Relaxed structures: W3MoS8

In W3MoS8, every S atom was replaced by Se or Te. Each began in the structure of W3MoS8, and the atoms and the lattice relaxed within its symmetry.

W3MoS8 (P-6m2), relaxed in LDA (VASP):
{"group": "P-6m2", "cell": {"a": 3.128, "c": 24.287}, "sites": [["Mo", "1b", 0, 0, 0.5], ["S", "2g", 0, 0, 0.186], ["S", "2g", 0, 0, 0.315], ["S", "2i", "2/3", "1/3", 0.0645], ["S", "2i", "2/3", "1/3", 0.436], ["W", "1a", 0, 0, 0], ["W", "2i", "2/3", "1/3", 0.2505]]}

W3MoSe8 (P-6m2), relaxed in LDA (VASP):
{"group": "P-6m2", "cell": {"a": 3.253, "c": 25.614}, "sites": [["Mo", "1b", 0, 0, 0.5], ["Se", "2g", 0, 0, 0.1852], ["Se", "2g", 0, 0, 0.3157], ["Se", "2i", "2/3", "1/3", 0.0652], ["Se", "2i", "2/3", "1/3", 0.4352], ["W", "1a", 0, 0, 0], ["W", "2i", "2/3", "1/3", 0.2504]]}

W3MoTe8 (P-6m2), relaxed in LDA (VASP):
{"group": "P-6m2", "cell": {"a": 3.479, "c": 27.658}, "sites": [["Mo", "1b", 0, 0, 0.5], ["Te", "2g", 0, 0, 0.1849], ["Te", "2g", 0, 0, 0.3156], ["Te", "2i", "2/3", "1/3", 0.0654], ["Te", "2i", "2/3", "1/3", 0.435], ["W", "1a", 0, 0, 0], ["W", "2i", "2/3", "1/3", 0.2503]]}

W3MoSe8 (P-6m2), held on the lattice of W3MoS8, relaxed in LDA (VASP):
{"group": "P-6m2", "cell": {"a": 3.128, "c": 24.289}, "sites": [["Mo", "1b", 0, 0, 0.5], ["Se", "2g", 0, 0, 0.1802], ["Se", "2g", 0, 0, 0.3206], ["Se", "2i", "2/3", "1/3", 0.0702], ["Se", "2i", "2/3", "1/3", 0.4304], ["W", "1a", 0, 0, 0], ["W", "2i", "2/3", "1/3", 0.2504]]}
